Computed properties of ScPtAu (I4mm)

The starting structure is a calculated one from the Alexandria database (agm003158965).

How was it computed?
We optimised the atoms and lattice with plane-wave r2SCAN in our DFT code, keeping the symmetry. For comparison we relaxed it with PBEsol (our DFT code), the machine-learned potential PET-OMat-S and the hybrid HSE06 (our DFT code).

Computing times, on virtual CPUs of a shared AMD EPYC server
Method | k-points | One run
r2SCAN (our DFT code) | 11×11×11 | 48 s on 1 CPU
r2SCAN (VASP) | 11×11×11 | not given
PBEsol (our DFT code) | 11×11×11 | 30 s on 1 CPU
MS-PBEl (VASP) | 11×11×11 | not given
r2SCAN+D3(BJ) (our DFT code) | 11×11×11 | 29 s on 1 CPU
HSE06 (our DFT code) | 10×10×10 | 73 s on 4 CPUs
M06-SX (VASP) | 10×10×10 | not given
PET-OMat-S | n/a | under 1 s on 1 CPU
One run is the wall time to compute the 3-atom cell from scratch, at fixed geometry with those k-points, plus any analysis of its bands, orbitals and charges, which differs between methods. M06-SX (VASP) takes its exact exchange from every second k-point along each axis.

HSE06 tends to make a metal's bands too wide and its moments too large, so a GGA is often nearer to measurement. The density of states is a broadened average over interpolated bands, and can be 20% or more from the value at the Fermi level itself. The k-mesh alone can make changes of about 3% in the density of states, so its trend here is hardly resolved.

Where are the atoms?
The crystal is tetragonal (I4mm). Its primitive cell in JSON:
{"lattice_angstrom": [[-3.4732, 0.0, 0.0], [0.0, 3.4732, 0.0], [1.7366, -1.7366, -4.3966]], "species": ["Sc", "Pt", "Au"], "fractional": [[0.9994, 0.9994, 0.9988], [0.6491, 0.6491, 0.2982], [0.3274, 0.3274, 0.6549]]}

What does the calculation predict?
Formation energy (eV/atom): r2SCAN gives −0.991, PBEsol gives −0.912, PET-OMat-S gives −0.933, HSE06 gives −1.024
Bulk modulus (GPa): PBEsol gives 154, PET-OMat-S gives 126, HSE06 gives 141
Density of states within 0.4 eV of E_F (states/eV per atom): r2SCAN gives 0.44, PBEsol gives 0.48, HSE06 gives 0.39
Shear modulus (GPa): PBEsol gives 43, PET-OMat-S gives 37, HSE06 gives 47

What is known of its stability?
At 0 K, PBEsol finds no imaginary vibration at the zone centre.